Relaxed structures: Ca3SnH2

One point defect at a time was put into Ca3SnH2: Ca vacancy (4-fold site); Sn vacancy. The perfect cell has 24 atoms. Its lattice was held, and the atoms relaxed.

A neutral Ca vacancy (4-fold site) in Ca3SnH2 (Cmcm), 24-atom cell, spin-polarized, relaxed in PBEsol (VASP):
{"group": "Imm2", "cell": {"a": 8.743, "b": 10.419, "c": 11.207}, "sites": [["Ca", "2a", 0, 0, 0.1111], ["Ca", "4c", 0.2018, 0.5, 0.3828], ["Ca", "4c", 0.2135, 0, 0.3917], ["Ca", "4d", 0, 0.2535, 0.8931], ["Ca", "8e", 0.2118, 0.2442, 0.6139], ["H", "8e", 0.1521, 0.1225, 0.0003], ["H", "8e", 0.158, 0.3665, 0.9926], ["Sn", "2a", 0, 0, 0.6955], ["Sn", "2b", 0, 0.5, 0.6803], ["Sn", "4d", 0, 0.2426, 0.3202]]}

A neutral Sn vacancy in Ca3SnH2 (Cmcm), 24-atom cell, spin-polarized, relaxed in PBEsol (VASP):
{"group": "Imm2", "cell": {"a": 8.743, "b": 10.419, "c": 11.207}, "sites": [["Ca", "2a", 0, 0, 0.8865], ["Ca", "2b", 0, 0.5, 0.8902], ["Ca", "4c", 0.1958, 0, 0.603], ["Ca", "4c", 0.2125, 0.5, 0.6225], ["Ca", "4d", 0, 0.2455, 0.1065], ["Ca", "8e", 0.2066, 0.2514, 0.3888], ["H", "8e", 0.1502, 0.3745, 0.0008], ["H", "8e", 0.1525, 0.1215, 0.9994], ["Sn", "2a", 0, 0, 0.3157], ["Sn", "4d", 0, 0.2505, 0.6897]]}
